Relaxed structures: Zr3Zn3N

In Zr3Zn3N, one N atom in 4 was replaced by O or P. All runs used one cell of 28 atoms, in which the atoms and the lattice relaxed.

Zr3Zn3N (Fd-3m), relaxed in r2SCAN (our DFT code):
{"group": "Fd-3m", "origin": 2, "cell": {"a": 12.082}, "sites": [["N", "16d", 0, 0, 0.5], ["Zn", "16c", 0, 0, 0], ["Zn", "32e", 0.0448, 0.0448, 0.2052], ["Zr", "48f", 0.0623, 0.375, 0.875]]}

Zr3Zn3N (Fd-3m), relaxed in PBEsol (our DFT code):
{"group": "Fd-3m", "origin": 2, "cell": {"a": 11.985}, "sites": [["N", "16d", 0, 0, 0.5], ["Zn", "16c", 0, 0, 0], ["Zn", "32e", 0.0446, 0.0446, 0.2054], ["Zr", "48f", 0.0624, 0.375, 0.875]]}

Zr3Zn3N (Fd-3m), relaxed in SOGGA (VASP):
{"group": "Fd-3m", "origin": 2, "cell": {"a": 11.962}, "sites": [["N", "16d", 0, 0, 0.5], ["Zn", "16c", 0, 0, 0], ["Zn", "32e", 0.0448, 0.0448, 0.2052], ["Zr", "48f", 0.0627, 0.375, 0.875]]}

Zr3Zn3N (Fd-3m), relaxed in HSE06 (our DFT code):
{"group": "Fd-3m", "origin": 2, "cell": {"a": 12.115}, "sites": [["N", "16d", 0, 0, 0.5], ["Zn", "16c", 0, 0, 0], ["Zn", "32e", 0.044, 0.044, 0.206], ["Zr", "48f", 0.0607, 0.375, 0.875]]}

O substituting for N in Zr3Zn3N (Fd-3m), 1 in 4, relaxed in r2SCAN (our DFT code):
{"group": "R-3m", "cell": {"a": 8.55, "c": 20.887}, "sites": [["N", "9d", 0, 0.5, 0.5], ["O", "3a", 0, 0, 0], ["Zn", "3b", 0, 0, 0.5], ["Zn", "6c", 0, 0, 0.2947], ["Zn", "9e", 0, 0.5, 0], ["Zn", "18h", 0.1073, 0.2146, 0.5986], ["Zr", "18h", 0.0822, 0.5411, 0.6029], ["Zr", "18h", 0.0832, 0.5416, 0.8545]]}

O substituting for N in Zr3Zn3N (Fd-3m), 1 in 4, relaxed in PBEsol (our DFT code):
{"group": "R-3m", "cell": {"a": 8.48, "c": 20.726}, "sites": [["N", "9d", 0, 0.5, 0.5], ["O", "3a", 0, 0, 0], ["Zn", "3b", 0, 0, 0.5], ["Zn", "6c", 0, 0, 0.2945], ["Zn", "9e", 0, 0.5, 0], ["Zn", "18h", 0.1076, 0.2152, 0.5985], ["Zr", "18h", 0.0824, 0.5412, 0.6029], ["Zr", "18h", 0.0831, 0.5415, 0.8545]]}

O substituting for N in Zr3Zn3N (Fd-3m), 1 in 4, relaxed in SOGGA (VASP):
{"group": "R-3m", "cell": {"a": 8.464, "c": 20.686}, "sites": [["N", "9d", 0, 0.5, 0.5], ["O", "3a", 0, 0, 0], ["Zn", "3b", 0, 0, 0.5], ["Zn", "6c", 0, 0, 0.2946], ["Zn", "9e", 0, 0.5, 0], ["Zn", "18h", 0.1074, 0.2148, 0.5985], ["Zr", "18h", 0.0819, 0.541, 0.6031], ["Zr", "18h", 0.0827, 0.5413, 0.8546]]}

O substituting for N in Zr3Zn3N (Fd-3m), 1 in 4, relaxed in HSE06 (our DFT code):
{"group": "R-3m", "cell": {"a": 8.573, "c": 20.952}, "sites": [["N", "9d", 0, 0.5, 0.5], ["O", "3a", 0, 0, 0], ["Zn", "3b", 0, 0, 0.5], ["Zn", "6c", 0, 0, 0.2939], ["Zn", "9e", 0, 0.5, 0], ["Zn", "18h", 0.1084, 0.2169, 0.5984], ["Zr", "18h", 0.0841, 0.5421, 0.6022], ["Zr", "18h", 0.0852, 0.5426, 0.854]]}

P substituting for N in Zr3Zn3N (Fd-3m), 1 in 4, relaxed in r2SCAN (our DFT code):
{"group": "R-3m", "cell": {"a": 8.613, "c": 21.448}, "sites": [["N", "9e", 0, 0.5, 0], ["P", "3b", 0, 0, 0.5], ["Zn", "3a", 0, 0, 0], ["Zn", "6c", 0, 0, 0.2049], ["Zn", "9d", 0, 0.5, 0.5], ["Zn", "18h", 0.1074, 0.2147, 0.0979], ["Zr", "18h", 0.0623, 0.5312, 0.1006], ["Zr", "18h", 0.0818, 0.5409, 0.3527]]}

P substituting for N in Zr3Zn3N (Fd-3m), 1 in 4, relaxed in PBEsol (our DFT code):
{"group": "R-3m", "cell": {"a": 8.542, "c": 21.273}, "sites": [["N", "9e", 0, 0.5, 0], ["P", "3b", 0, 0, 0.5], ["Zn", "3a", 0, 0, 0], ["Zn", "6c", 0, 0, 0.2053], ["Zn", "9d", 0, 0.5, 0.5], ["Zn", "18h", 0.1079, 0.2158, 0.098], ["Zr", "18h", 0.0609, 0.5304, 0.1009], ["Zr", "18h", 0.0819, 0.5409, 0.3525]]}

P substituting for N in Zr3Zn3N (Fd-3m), 1 in 4, relaxed in SOGGA (VASP):
{"group": "R-3m", "cell": {"a": 8.526, "c": 21.216}, "sites": [["N", "9e", 0, 0.5, 0], ["P", "3b", 0, 0, 0.5], ["Zn", "3a", 0, 0, 0], ["Zn", "6c", 0, 0, 0.2052], ["Zn", "9d", 0, 0.5, 0.5], ["Zn", "18h", 0.1077, 0.2155, 0.0981], ["Zr", "18h", 0.0608, 0.5304, 0.1011], ["Zr", "18h", 0.0814, 0.5407, 0.3527]]}

P substituting for N in Zr3Zn3N (Fd-3m), 1 in 4, relaxed in HSE06 (our DFT code):
{"group": "R-3m", "cell": {"a": 8.631, "c": 21.571}, "sites": [["N", "9e", 0, 0.5, 0], ["P", "3b", 0, 0, 0.5], ["Zn", "3a", 0, 0, 0], ["Zn", "6c", 0, 0, 0.206], ["Zn", "9d", 0, 0.5, 0.5], ["Zn", "18h", 0.1087, 0.2175, 0.0979], ["Zr", "18h", 0.0659, 0.533, 0.0992], ["Zr", "18h", 0.0837, 0.5418, 0.3523]]}
